Ta3MoAu2 (Amm2)

This crystal was built from Ta2Au (Fmmm) by replacing 25% of the Ta by Mo in an ordered pattern.

Structure relaxed by r2SCAN in our DFT code. Relaxed separately: the hybrid HSE06 (our DFT code) and PBEsol (our DFT code).

Computing times, on virtual CPUs of a shared AMD EPYC server
Method | k-points | One run
r2SCAN (our DFT code) | 10×9×9 | 2 min on 1 CPU
PBEsol (our DFT code) | 10×9×9 | 72 s on 1 CPU
rSCAN (VASP) | 10×9×9 | not given
MN15-L (VASP) | 10×9×9 | not given
HSE06 (our DFT code) | 8×7×7 | 72 s on 6 CPUs
One run is the wall time to compute the 6-atom cell from scratch, at fixed geometry with those k-points, plus any analysis of its bands, orbitals and charges, which differs between methods.

HSE06 tends to make a metal's bands too wide and its moments too large, so a GGA is often nearer to measurement. The density of states is a broadened average over interpolated bands, and can be 20% or more from the value at the Fermi level itself.

Formation energy (eV/atom): r2SCAN gives −0.071, HSE06 gives −0.072, PBEsol gives −0.082
Volume per atom (Å³): r2SCAN gives 17.19, HSE06 gives 17.15, PBEsol gives 16.86
Bulk modulus (GPa): PBEsol gives 219
Density of states within 0.4 eV of E_F (states/eV per atom): r2SCAN gives 0.60, HSE06 gives 0.46, PBEsol gives 0.65
Shear modulus (GPa): PBEsol gives 65
Debye temperature from elasticity (K): PBEsol gives 256

It has no band gap in r2SCAN, and the states at the Fermi level are mainly Ta d and Mo d. It has none in HSE06 either. The force field EAM has no result, as it relaxes the crystal to another structure.

At 0 K, r2SCAN finds no imaginary vibration at the zone centre.

data_Ta3MoAu2
_symmetry_space_group_name_H-M 'Amm2'
_symmetry_Int_Tables_number 38
_cell_length_a 3.519
_cell_length_b 4.351
_cell_length_c 13.47
_cell_angle_alpha 90
_cell_angle_beta 90
_cell_angle_gamma 90
loop_
_atom_site_label
_atom_site_fract_x
_atom_site_fract_y
_atom_site_fract_z
Mo1 0.5 0 0.1697
Ta1 0 0 0.6655
Ta2 0 0 0.3298
Ta3 0.5 0 0.8346
Au1 0 0 0.0008
Au2 0.5 0 0.4995